Computed properties of HfMnAu6 (C2/m)

HfMnAu6 was derived from TiMnAu6 (C2/m) by replacing Ti by Hf.

Structure relaxed by r2SCAN in a DFT program. Relaxed separately: the hybrid HSEsol, PBEsol and the machine-learned potential PET-OMat-S.

Computing times, on virtual CPUs of a shared Intel Xeon server
Method | k-points | One run
r2SCAN | 10×10×5 | 2.5 min on 4 CPUs
PBEsol | 10×10×5 | 3.7 min on 2 CPUs
r2SCAN+rVV10 | 10×10×5 | 4 min on 6 CPUs
HSEsol | 8×8×4 | 2 min on 12 CPUs
PET-OMat-S | n/a | under 1 s on 1 CPU
PBEsol+DMFT (w2dynamics) | 10×10×10 | not given
One run is the wall time to compute the 8-atom cell from scratch, at fixed geometry with those k-points, plus any analysis of its bands, orbitals and charges, which differs between methods. DMFT's k-points and times are for primitive cells, which can have fewer atoms, and one run covers its bands and all the iterations of its loop.

The formation energy's elemental references include antiferromagnetic fcc Mn. HSEsol tends to make a metal's bands too wide and its moments too large, so a GGA is often nearer to measurement. HSEsol is HSE06's screened hybrid on PBEsol in place of PBE. The density of states is a broadened average over interpolated bands, and can be 20% or more from the value at the Fermi level itself. Bulk HfMnAu6 was computed with parallel spins. At its relaxed geometry under PBEsol, the lower of two antiparallel starts ends about 25 meV per magnetic atom higher, and no other order was tried.

Property | Method and value
Formation energy (eV/atom) | r2SCAN gives −0.344, PBEsol gives −0.255, PET-OMat-S gives −0.284
Spin moment per atom (μB) | r2SCAN gives 0.57, HSEsol gives 0.58, PBEsol gives 0.53
Volume per atom (Å³) | r2SCAN gives 17.53, HSEsol gives 17.11, PBEsol gives 17.00, PET-OMat-S gives 17.79
Bulk modulus (GPa) | r2SCAN gives 152, PBEsol gives 166, PET-OMat-S gives 136
Density of states at E_F (states/eV per atom) | r2SCAN gives 0.34, HSEsol gives 0.26, PBEsol gives 0.41
Shear modulus (GPa) | r2SCAN gives 38, PBEsol gives 42, PET-OMat-S gives 32

It has no band gap in r2SCAN. It has none in HSEsol either. Dynamical mean-field theory (PBEsol+DMFT in w2dynamics; U = 6 eV and J = 0.76 eV on Mn d) describes the paramagnet at 600 K. Such results depend on U and J. The paramagnet is a metal whose carriers scatter strongly off the large moments of Mn, so no mass enhancement is given. It has unscreened d moments of up to 3.9 μB.

At 0 K, PBEsol finds no imaginary vibration at the zone centre.

The crystal is monoclinic (C2/m). Its primitive cell in extended XYZ format, in Å:
8
Lattice="4.5333 -2.0862 -0.0206 4.5333 2.0862 -0.0206 -3.8732 0 7.4314" pbc="T T T"
Hf 0 0 0
Mn -1.937 0 3.716
Au -1.13 0 6.477
Au 6.324 0 0.913
Au 0.823 0 2.791
Au 4.37 0 4.599
Au 1.613 0 5.555
Au 3.58 0 1.835